Relaxed structures: LaY3Sb2Se2

Biaxial strain was applied to LaY3Sb2Se2 in the (100) plane. Positive strain is tensile. Indices refer to the conventional cell of the ordered crystal (Pm). On the hexagonal axes of the simpler crystal in which La and Y aren't told apart, (100) is of the type {0001}. The atoms and the rest of the lattice relaxed, so that the only stress is the imposed one.

LaY3Sb2Se2 (Pm), relaxed in vdW-DF2 (VASP):
{"group": "Pm", "cell": {"a": 7.614, "b": 4.424, "c": 7.667, "beta": 109.55}, "sites": [["La", "1a", 0.2621, 0, 0.7533], ["Sb", "1a", 0.9942, 0, 0.0036], ["Sb", "1b", 0.99, 0.5, 0.4909], ["Se", "1a", 0.5047, 0, 0.4921], ["Se", "1b", 0.5105, 0.5, 0.0136], ["Y", "1a", 0.7396, 0, 0.2475], ["Y", "1b", 0.2541, 0.5, 0.2521], ["Y", "1b", 0.7448, 0.5, 0.747]]}

LaY3Sb2Se2 (Pm), relaxed in r2SCAN+SOC (our DFT code):
{"group": "Pm", "cell": {"a": 7.418, "b": 4.31, "c": 7.464, "beta": 109.55}, "sites": [["La", "1a", 0.2626, 0, 0.7536], ["Sb", "1a", 0.9946, 0, 0.0034], ["Sb", "1b", 0.9904, 0.5, 0.4913], ["Se", "1a", 0.5047, 0, 0.4924], ["Se", "1b", 0.5104, 0.5, 0.0133], ["Y", "1a", 0.7386, 0, 0.2469], ["Y", "1b", 0.2561, 0.5, 0.2526], ["Y", "1b", 0.7426, 0.5, 0.7466]]}

LaY3Sb2Se2 (Pm), relaxed in HSE06 (our DFT code):
{"group": "Pm", "cell": {"a": 7.392, "b": 4.29, "c": 7.444, "beta": 109.55}, "sites": [["La", "1a", 0.2624, 0, 0.7534], ["Sb", "1a", 0.9947, 0, 0.0038], ["Sb", "1b", 0.9902, 0.5, 0.491], ["Se", "1a", 0.5049, 0, 0.4927], ["Se", "1b", 0.5104, 0.5, 0.013], ["Y", "1a", 0.7381, 0, 0.2469], ["Y", "1b", 0.2567, 0.5, 0.253], ["Y", "1b", 0.7425, 0.5, 0.7462]]}

LaY3Sb2Se2 (Pm), relaxed in vdW-DF-cx (SIESTA):
{"group": "Pm", "cell": {"a": 7.349, "b": 4.274, "c": 7.404, "beta": 109.58}, "sites": [["La", "1a", 0.2627, 0, 0.7536], ["Sb", "1a", 0.9945, 0, 0.0034], ["Sb", "1b", 0.9902, 0.5, 0.4913], ["Se", "1a", 0.505, 0, 0.4918], ["Se", "1b", 0.511, 0.5, 0.0141], ["Y", "1a", 0.7383, 0, 0.2467], ["Y", "1b", 0.2572, 0.5, 0.2529], ["Y", "1b", 0.7411, 0.5, 0.7462]]}

LaY3Sb2Se2 (Pm), -0.5% biaxial strain in the (100) plane, relaxed in r2SCAN (our DFT code):
{"group": "Pm", "cell": {"a": 7.429, "b": 4.288, "c": 7.448, "beta": 109.37}, "sites": [["La", "1a", 0.2465, 0, 0.7377], ["Sb", "1a", 0.9964, 0, 0.0053], ["Sb", "1b", 0.5088, 0.5, 0.0097], ["Se", "1a", 0.5074, 0, 0.4952], ["Se", "1b", 0.987, 0.5, 0.4894], ["Y", "1a", 0.7532, 0, 0.2616], ["Y", "1b", 0.2534, 0.5, 0.2575], ["Y", "1b", 0.7474, 0.5, 0.7435]]}

LaY3Sb2Se2 (Pm), -0.5% biaxial strain in the (100) plane, relaxed in PBEsol (our DFT code):
{"group": "Pm", "cell": {"a": 7.319, "b": 4.227, "c": 7.353, "beta": 109.35}, "sites": [["La", "1a", 0.2458, 0, 0.7361], ["Sb", "1a", 0.9958, 0, 0.005], ["Sb", "1b", 0.5092, 0.5, 0.0095], ["Se", "1a", 0.5063, 0, 0.4952], ["Se", "1b", 0.9881, 0.5, 0.4897], ["Y", "1a", 0.7541, 0, 0.265], ["Y", "1b", 0.2544, 0.5, 0.2603], ["Y", "1b", 0.7462, 0.5, 0.7392]]}

LaY3Sb2Se2 (Pm), -0.5% biaxial strain in the (100) plane, relaxed in HSE06 (our DFT code):
{"group": "Pm", "cell": {"a": 7.406, "b": 4.269, "c": 7.421, "beta": 109.38}, "sites": [["La", "1a", 0.2467, 0, 0.7378], ["Sb", "1a", 0.9961, 0, 0.0052], ["Sb", "1b", 0.5091, 0.5, 0.01], ["Se", "1a", 0.5072, 0, 0.495], ["Se", "1b", 0.9872, 0.5, 0.4895], ["Y", "1a", 0.7532, 0, 0.262], ["Y", "1b", 0.2537, 0.5, 0.2577], ["Y", "1b", 0.7469, 0.5, 0.7429]]}

LaY3Sb2Se2 (Pm), -1% biaxial strain in the (100) plane, relaxed in r2SCAN (our DFT code):
{"group": "Pm", "cell": {"a": 7.391, "b": 4.267, "c": 7.478, "beta": 109.19}, "sites": [["La", "1a", 0.2465, 0, 0.7379], ["Sb", "1a", 0.9963, 0, 0.0052], ["Sb", "1b", 0.5089, 0.5, 0.0098], ["Se", "1a", 0.5072, 0, 0.4951], ["Se", "1b", 0.9871, 0.5, 0.4893], ["Y", "1a", 0.7533, 0, 0.2618], ["Y", "1b", 0.2533, 0.5, 0.2577], ["Y", "1b", 0.7473, 0.5, 0.7431]]}

LaY3Sb2Se2 (Pm), -1% biaxial strain in the (100) plane, relaxed in PBEsol (our DFT code):
{"group": "Pm", "cell": {"a": 7.282, "b": 4.206, "c": 7.385, "beta": 109.16}, "sites": [["La", "1a", 0.2458, 0, 0.7364], ["Sb", "1a", 0.9956, 0, 0.0049], ["Sb", "1b", 0.5094, 0.5, 0.0096], ["Se", "1a", 0.5061, 0, 0.4951], ["Se", "1b", 0.9884, 0.5, 0.4896], ["Y", "1a", 0.7543, 0, 0.2653], ["Y", "1b", 0.2543, 0.5, 0.2604], ["Y", "1b", 0.7461, 0.5, 0.7387]]}

LaY3Sb2Se2 (Pm), -1% biaxial strain in the (100) plane, relaxed in HSE06 (our DFT code):
{"group": "Pm", "cell": {"a": 7.369, "b": 4.248, "c": 7.45, "beta": 109.2}, "sites": [["La", "1a", 0.2468, 0, 0.738], ["Sb", "1a", 0.996, 0, 0.0051], ["Sb", "1b", 0.5092, 0.5, 0.0101], ["Se", "1a", 0.507, 0, 0.4949], ["Se", "1b", 0.9874, 0.5, 0.4895], ["Y", "1a", 0.7533, 0, 0.2622], ["Y", "1b", 0.2535, 0.5, 0.2578], ["Y", "1b", 0.7468, 0.5, 0.7425]]}

LaY3Sb2Se2 (Pm), -1.5% biaxial strain in the (100) plane, relaxed in r2SCAN (our DFT code):
{"group": "Pm", "cell": {"a": 7.354, "b": 4.245, "c": 7.507, "beta": 109.01}, "sites": [["La", "1a", 0.2466, 0, 0.7382], ["Sb", "1a", 0.9961, 0, 0.0051], ["Sb", "1b", 0.509, 0.5, 0.0099], ["Se", "1a", 0.507, 0, 0.495], ["Se", "1b", 0.9873, 0.5, 0.4893], ["Y", "1a", 0.7534, 0, 0.262], ["Y", "1b", 0.2532, 0.5, 0.2578], ["Y", "1b", 0.7472, 0.5, 0.7427]]}

LaY3Sb2Se2 (Pm), -1.5% biaxial strain in the (100) plane, relaxed in PBEsol (our DFT code):
{"group": "Pm", "cell": {"a": 7.246, "b": 4.185, "c": 7.418, "beta": 108.98}, "sites": [["La", "1a", 0.2459, 0, 0.7367], ["Sb", "1a", 0.9953, 0, 0.0048], ["Sb", "1b", 0.5097, 0.5, 0.0098], ["Se", "1a", 0.5059, 0, 0.495], ["Se", "1b", 0.9886, 0.5, 0.4896], ["Y", "1a", 0.7544, 0, 0.2655], ["Y", "1b", 0.2542, 0.5, 0.2604], ["Y", "1b", 0.746, 0.5, 0.7382]]}

LaY3Sb2Se2 (Pm), -1.5% biaxial strain in the (100) plane, relaxed in vdW-DF2 (VASP):
{"group": "Pm", "cell": {"a": 7.551, "b": 4.357, "c": 7.703, "beta": 109.02}, "sites": [["La", "1a", 0.2468, 0, 0.7384], ["Sb", "1a", 0.9961, 0, 0.0055], ["Sb", "1b", 0.5093, 0.5, 0.0104], ["Se", "1a", 0.5074, 0, 0.495], ["Se", "1b", 0.987, 0.5, 0.4891], ["Y", "1a", 0.7529, 0, 0.2608], ["Y", "1b", 0.2528, 0.5, 0.2558], ["Y", "1b", 0.7477, 0.5, 0.7449]]}

LaY3Sb2Se2 (Pm), -1.5% biaxial strain in the (100) plane, relaxed in r2SCAN+SOC (our DFT code):
{"group": "Pm", "cell": {"a": 7.352, "b": 4.245, "c": 7.507, "beta": 109.01}, "sites": [["La", "1a", 0.2466, 0, 0.7381], ["Sb", "1a", 0.9962, 0, 0.0051], ["Sb", "1b", 0.509, 0.5, 0.01], ["Se", "1a", 0.5071, 0, 0.495], ["Se", "1b", 0.9873, 0.5, 0.4893], ["Y", "1a", 0.7535, 0, 0.262], ["Y", "1b", 0.2532, 0.5, 0.2578], ["Y", "1b", 0.7472, 0.5, 0.7427]]}

LaY3Sb2Se2 (Pm), -1.5% biaxial strain in the (100) plane, relaxed in HSE06 (our DFT code):
{"group": "Pm", "cell": {"a": 7.331, "b": 4.226, "c": 7.479, "beta": 109.02}, "sites": [["La", "1a", 0.2468, 0, 0.7382], ["Sb", "1a", 0.9958, 0, 0.005], ["Sb", "1b", 0.5094, 0.5, 0.0102], ["Se", "1a", 0.5068, 0, 0.4948], ["Se", "1b", 0.9876, 0.5, 0.4894], ["Y", "1a", 0.7534, 0, 0.2624], ["Y", "1b", 0.2534, 0.5, 0.2579], ["Y", "1b", 0.7468, 0.5, 0.7422]]}

LaY3Sb2Se2 (Pm), -1.5% biaxial strain in the (100) plane, relaxed in vdW-DF-cx (SIESTA):
{"group": "Pm", "cell": {"a": 7.293, "b": 4.21, "c": 7.448, "beta": 109.01}, "sites": [["La", "1a", 0.2466, 0, 0.7383], ["Sb", "1a", 0.9959, 0, 0.0052], ["Sb", "1b", 0.5094, 0.5, 0.0103], ["Se", "1a", 0.5074, 0, 0.4946], ["Se", "1b", 0.9867, 0.5, 0.4888], ["Y", "1a", 0.7537, 0, 0.2624], ["Y", "1b", 0.2535, 0.5, 0.2589], ["Y", "1b", 0.7468, 0.5, 0.7416]]}

LaY3Sb2Se2 (Pm), -1.5% biaxial strain in the (100) plane, other dimensions held, relaxed in r2SCAN (our DFT code):
{"group": "Pm", "cell": {"a": 7.354, "b": 4.245, "c": 7.406, "beta": 109.27}, "sites": [["La", "1a", 0.2463, 0, 0.7373], ["Sb", "1a", 0.9963, 0, 0.0052], ["Sb", "1b", 0.5089, 0.5, 0.0097], ["Se", "1a", 0.5072, 0, 0.4951], ["Se", "1b", 0.9871, 0.5, 0.4893], ["Y", "1a", 0.7535, 0, 0.2623], ["Y", "1b", 0.2536, 0.5, 0.2587], ["Y", "1b", 0.747, 0.5, 0.7422]]}

LaY3Sb2Se2 (Pm), -1.5% biaxial strain in the (100) plane, other dimensions held, relaxed in PBEsol (our DFT code):
{"group": "Pm", "cell": {"a": 7.246, "b": 4.185, "c": 7.308, "beta": 109.27}, "sites": [["La", "1a", 0.2456, 0, 0.7359], ["Sb", "1a", 0.9956, 0, 0.0049], ["Sb", "1b", 0.5094, 0.5, 0.0095], ["Se", "1a", 0.5061, 0, 0.4951], ["Se", "1b", 0.9883, 0.5, 0.4895], ["Y", "1a", 0.7544, 0, 0.2656], ["Y", "1b", 0.2546, 0.5, 0.2612], ["Y", "1b", 0.7459, 0.5, 0.7381]]}

LaY3Sb2Se2 (Pm), -1.5% biaxial strain in the (100) plane, other dimensions held, relaxed in HSE06 (our DFT code):
{"group": "Pm", "cell": {"a": 7.331, "b": 4.226, "c": 7.379, "beta": 109.29}, "sites": [["La", "1a", 0.2465, 0, 0.7374], ["Sb", "1a", 0.996, 0, 0.0051], ["Sb", "1b", 0.5092, 0.5, 0.01], ["Se", "1a", 0.507, 0, 0.4949], ["Se", "1b", 0.9873, 0.5, 0.4894], ["Y", "1a", 0.7535, 0, 0.2627], ["Y", "1b", 0.2538, 0.5, 0.2588], ["Y", "1b", 0.7465, 0.5, 0.7417]]}
